Monoclinic CsRbZrBr3I3 from first principles

CsRbZrBr3I3 was built from Cs2SnBr3I3 (Fmm2; itself made from Cs2SnI6 by substitution) by replacing 50% of the Cs by Rb in an ordered pattern, then replacing Sn by Zr.

Structure relaxed by PBEsol in the program VASP. Also run on that structure: the hybrid HSE06@PBE (GPAW). Relaxed separately: the machine-learned potential PET-OMAD-S.

Computing times, on virtual CPUs of a shared server
Method | k-points | One run
PBEsol (VASP) | 4×4×4 | not given
rSCAN (GPAW) | 4×4×4 | 6.2 min on 4 CPUs
HSE06@PBE (GPAW) | 2×2×2 | 1.9 min on 2 CPUs
PET-OMAD-S | n/a | under 1 s on 1 CPU
One run is the wall time to compute the 9-atom cell from scratch, at fixed geometry with those k-points, plus any analysis of its bands, orbitals and charges, which differs between methods.

Spin-orbit coupling is left out of the properties listed below, though the crystal holds I. The formation energy's elemental references include the Br2 molecule and the I2 molecule.

Property | Method and value
Band gap (eV) | PBEsol gives 1.81, HSE06@PBE gives 3.09
Formation energy (eV/atom) | PBEsol gives −1.618, PET-OMAD-S gives −1.586
Volume per atom (Å³) | PBEsol gives 38.55, PET-OMAD-S gives 38.44
Bulk modulus (GPa) | PET-OMAD-S gives 10
Harmonic-mean hole mass (m_e) | PBEsol gives 0.85

In PBEsol the gap is nearly direct; the valence edge is mainly I p; the conduction edge is mainly Zr d. Local-orbital PBE in the program SIESTA disagrees on the volume per atom, giving 41.85 Å³.

At 0 K, PET-OMAD-S finds no imaginary vibration in a supercell of 72 atoms.

The crystal is monoclinic (C2). Its primitive cell in extended XYZ format, in Å:
9
Lattice="5.7426 -0.0259 -5.6424 5.7426 -5.3536 -0.0259 0 -5.3795 -5.6682" pbc="T T T"
Br 8.802 -5.38 -5.668
Br 5.668 -2.606 -5.994
Br 5.668 -8.153 -5.342
Zr 11.412 -5.38 -5.668
I 5.783 -5.783 -8.48
I 5.783 -4.976 -2.857
I 2.807 -5.38 -5.668
Rb 8.848 -8.069 -8.502
Cs 2.656 -2.69 -2.834